Relaxed structures: Sn2Ge2SSe3

Biaxial strain was applied to Sn2Ge2SSe3 in the (001) plane. Positive strain is tensile. Indices refer to the conventional cell of the ordered crystal (Pm). The atoms and the rest of the lattice relaxed, so that the only stress is the imposed one.

Sn2Ge2SSe3 (Pm), relaxed in r2SCAN+rVV10 (our DFT code):
{"group": "Pm", "cell": {"a": 4.538, "b": 3.916, "c": 11.169, "beta": 90.31}, "sites": [["Ge", "1a", 0.8803, 0, 0.8744], ["Ge", "1b", 0.3746, 0.5, 0.6289], ["S", "1a", 0.5025, 0, 0.1481], ["Se", "1a", 0.0082, 0, 0.6522], ["Se", "1b", 0.0076, 0.5, 0.3531], ["Se", "1b", 0.5131, 0.5, 0.8517], ["Sn", "1a", 0.5908, 0, 0.3805], ["Sn", "1b", 0.1229, 0.5, 0.1112]]}

Sn2Ge2SSe3 (Pm), relaxed in rVV10 (our DFT code):
{"group": "Pm", "cell": {"a": 4.526, "b": 4.043, "c": 11.458, "beta": 90.33}, "sites": [["Ge", "1a", 0.8759, 0, 0.8723], ["Ge", "1b", 0.3696, 0.5, 0.6304], ["S", "1a", 0.5186, 0, 0.146], ["Se", "1a", 0.9925, 0, 0.6498], ["Se", "1b", 0.0236, 0.5, 0.3561], ["Se", "1b", 0.4986, 0.5, 0.8539], ["Sn", "1a", 0.5938, 0, 0.3777], ["Sn", "1b", 0.1273, 0.5, 0.1138]]}

Sn2Ge2SSe3 (Pm), relaxed in rev-vdW-DF2 (CP2K):
{"group": "Pm", "cell": {"a": 4.484, "b": 4.039, "c": 11.448, "beta": 90.2}, "sites": [["Ge", "1a", 0.8768, 0, 0.8719], ["Ge", "1b", 0.3718, 0.5, 0.6306], ["S", "1a", 0.523, 0, 0.1451], ["Se", "1a", 0.9901, 0, 0.6496], ["Se", "1b", 0.0272, 0.5, 0.357], ["Se", "1b", 0.4953, 0.5, 0.8537], ["Sn", "1a", 0.5921, 0, 0.3777], ["Sn", "1b", 0.1237, 0.5, 0.1143]]}

Sn2Ge2SSe3 (Pm), +1% biaxial strain in the (001) plane, relaxed in r2SCAN+rVV10 (our DFT code) (doubtful: two programs disagree under rVV10):
{"group": "Pm", "cell": {"a": 4.582, "b": 3.956, "c": 11.104, "beta": 90.33}, "sites": [["Ge", "1a", 0.877, 0, 0.8752], ["Ge", "1b", 0.3713, 0.5, 0.6283], ["S", "1a", 0.4997, 0, 0.1474], ["Se", "1a", 0.0106, 0, 0.6526], ["Se", "1b", 0.005, 0.5, 0.3537], ["Se", "1b", 0.5156, 0.5, 0.8514], ["Sn", "1a", 0.5948, 0, 0.3805], ["Sn", "1b", 0.126, 0.5, 0.111]]}

Sn2Ge2SSe3 (Pm), +1% biaxial strain in the (001) plane, relaxed in rVV10 (our DFT code) (doubtful: two programs disagree under rVV10):
{"group": "Pm", "cell": {"a": 4.574, "b": 4.083, "c": 11.409, "beta": 90.3}, "sites": [["Ge", "1a", 0.8722, 0, 0.8732], ["Ge", "1b", 0.3662, 0.5, 0.63], ["S", "1a", 0.5153, 0, 0.1455], ["Se", "1a", 0.9956, 0, 0.6505], ["Se", "1b", 0.0201, 0.5, 0.3563], ["Se", "1b", 0.5015, 0.5, 0.8536], ["Sn", "1a", 0.5978, 0, 0.3775], ["Sn", "1b", 0.1314, 0.5, 0.1135]]}

Sn2Ge2SSe3 (Pm), +1% biaxial strain in the (001) plane, relaxed in rev-vdW-DF2 (CP2K):
{"group": "Pm", "cell": {"a": 4.527, "b": 4.079, "c": 11.392, "beta": 90.19}, "sites": [["Ge", "1a", 0.874, 0, 0.8726], ["Ge", "1b", 0.3693, 0.5, 0.6302], ["S", "1a", 0.5198, 0, 0.1445], ["Se", "1a", 0.9933, 0, 0.65], ["Se", "1b", 0.0238, 0.5, 0.3575], ["Se", "1b", 0.4985, 0.5, 0.8537], ["Sn", "1a", 0.5949, 0, 0.3775], ["Sn", "1b", 0.1265, 0.5, 0.1141]]}

Sn2Ge2SSe3 (Pm), +2% biaxial strain in the (001) plane, relaxed in r2SCAN+rVV10 (our DFT code):
{"group": "Pm", "cell": {"a": 4.628, "b": 3.995, "c": 11.033, "beta": 90.31}, "sites": [["Ge", "1a", 0.874, 0, 0.8762], ["Ge", "1b", 0.3684, 0.5, 0.6277], ["S", "1a", 0.4964, 0, 0.1468], ["Se", "1a", 0.0138, 0, 0.6532], ["Se", "1b", 0.0015, 0.5, 0.3539], ["Se", "1b", 0.5187, 0.5, 0.8514], ["Sn", "1a", 0.5979, 0, 0.3806], ["Sn", "1b", 0.1292, 0.5, 0.1102]]}

Sn2Ge2SSe3 (Pm), +2% biaxial strain in the (001) plane, relaxed in rVV10 (our DFT code):
{"group": "Pm", "cell": {"a": 4.619, "b": 4.123, "c": 11.329, "beta": 90.36}, "sites": [["Ge", "1a", 0.8706, 0, 0.874], ["Ge", "1b", 0.3642, 0.5, 0.6295], ["S", "1a", 0.5103, 0, 0.1448], ["Se", "1a", 0.9997, 0, 0.6509], ["Se", "1b", 0.0159, 0.5, 0.3567], ["Se", "1b", 0.5061, 0.5, 0.8535], ["Sn", "1a", 0.6004, 0, 0.3776], ["Sn", "1b", 0.1329, 0.5, 0.113]]}

Sn2Ge2SSe3 (Pm), +2% biaxial strain in the (001) plane, relaxed in rev-vdW-DF2 (CP2K):
{"group": "Pm", "cell": {"a": 4.572, "b": 4.12, "c": 11.329, "beta": 90.23}, "sites": [["Ge", "1a", 0.8721, 0, 0.8732], ["Ge", "1b", 0.3674, 0.5, 0.6299], ["S", "1a", 0.5149, 0, 0.1439], ["Se", "1a", 0.9974, 0, 0.6503], ["Se", "1b", 0.0197, 0.5, 0.3578], ["Se", "1b", 0.5027, 0.5, 0.8535], ["Sn", "1a", 0.5976, 0, 0.3774], ["Sn", "1b", 0.1282, 0.5, 0.1139]]}

Sn2Ge2SSe3 (Pm), +3% biaxial strain in the (001) plane, relaxed in r2SCAN+rVV10 (our DFT code):
{"group": "Pm", "cell": {"a": 4.673, "b": 4.034, "c": 10.955, "beta": 90.29}, "sites": [["Ge", "1a", 0.8709, 0, 0.8774], ["Ge", "1b", 0.3657, 0.5, 0.6272], ["S", "1a", 0.493, 0, 0.1463], ["Se", "1a", 0.017, 0, 0.6539], ["Se", "1b", 0.5218, 0.5, 0.8514], ["Se", "1b", 0.9981, 0.5, 0.3539], ["Sn", "1a", 0.6013, 0, 0.3809], ["Sn", "1b", 0.1322, 0.5, 0.1092]]}

Sn2Ge2SSe3 (Pm), +3% biaxial strain in the (001) plane, relaxed in rVV10 (our DFT code):
{"group": "Pm", "cell": {"a": 4.664, "b": 4.164, "c": 11.256, "beta": 90.35}, "sites": [["Ge", "1a", 0.869, 0, 0.875], ["Ge", "1b", 0.3628, 0.5, 0.6289], ["S", "1a", 0.5052, 0, 0.1445], ["Se", "1a", 0.0044, 0, 0.6513], ["Se", "1b", 0.0108, 0.5, 0.3568], ["Se", "1b", 0.5108, 0.5, 0.8534], ["Sn", "1a", 0.6023, 0, 0.3779], ["Sn", "1b", 0.1347, 0.5, 0.1123]]}

Sn2Ge2SSe3 (Pm), +3% biaxial strain in the (001) plane, relaxed in rev-vdW-DF2 (CP2K):
{"group": "Pm", "cell": {"a": 4.617, "b": 4.16, "c": 11.264, "beta": 90.24}, "sites": [["Ge", "1a", 0.8702, 0, 0.8739], ["Ge", "1b", 0.3654, 0.5, 0.6295], ["S", "1a", 0.5104, 0, 0.1435], ["Se", "1a", 0.0015, 0, 0.6507], ["Se", "1b", 0.0154, 0.5, 0.3581], ["Se", "1b", 0.507, 0.5, 0.8534], ["Sn", "1a", 0.5999, 0, 0.3775], ["Sn", "1b", 0.1303, 0.5, 0.1134]]}

Sn2Ge2SSe3 (Pm), +3% biaxial strain in the (001) plane, other dimensions held, relaxed in r2SCAN+rVV10 (our DFT code):
{"group": "Pm", "cell": {"a": 4.673, "b": 4.034, "c": 11.171, "beta": 90.3}, "sites": [["Ge", "1a", 0.8728, 0, 0.8738], ["Ge", "1b", 0.3677, 0.5, 0.6304], ["S", "1a", 0.4927, 0, 0.148], ["Se", "1a", 0.0164, 0, 0.6542], ["Se", "1b", 0.5209, 0.5, 0.8506], ["Se", "1b", 0.9985, 0.5, 0.3524], ["Sn", "1a", 0.6004, 0, 0.3783], ["Sn", "1b", 0.1308, 0.5, 0.1123]]}

Sn2Ge2SSe3 (Pm), +3% biaxial strain in the (001) plane, other dimensions held, relaxed in rVV10 (our DFT code):
{"group": "Pm", "cell": {"a": 4.664, "b": 4.164, "c": 11.47, "beta": 90.35}, "sites": [["Ge", "1a", 0.8681, 0, 0.8717], ["Ge", "1b", 0.3621, 0.5, 0.6321], ["S", "1a", 0.5077, 0, 0.1459], ["Se", "1a", 0.0011, 0, 0.6517], ["Se", "1b", 0.014, 0.5, 0.3554], ["Se", "1b", 0.5071, 0.5, 0.8528], ["Sn", "1a", 0.604, 0, 0.3755], ["Sn", "1b", 0.1359, 0.5, 0.115]]}

Sn2Ge2SSe3 (Pm), +3% biaxial strain in the (001) plane, other dimensions held, relaxed in rev-vdW-DF2 (CP2K):
{"group": "Pm", "cell": {"a": 4.617, "b": 4.16, "c": 11.446, "beta": 90.25}, "sites": [["Ge", "1a", 0.8694, 0, 0.8713], ["Ge", "1b", 0.3645, 0.5, 0.6322], ["S", "1a", 0.5126, 0, 0.1447], ["Se", "1a", 0.9985, 0, 0.6511], ["Se", "1b", 0.0182, 0.5, 0.3568], ["Se", "1b", 0.5038, 0.5, 0.8529], ["Sn", "1a", 0.6015, 0, 0.3755], ["Sn", "1b", 0.1314, 0.5, 0.1156]]}
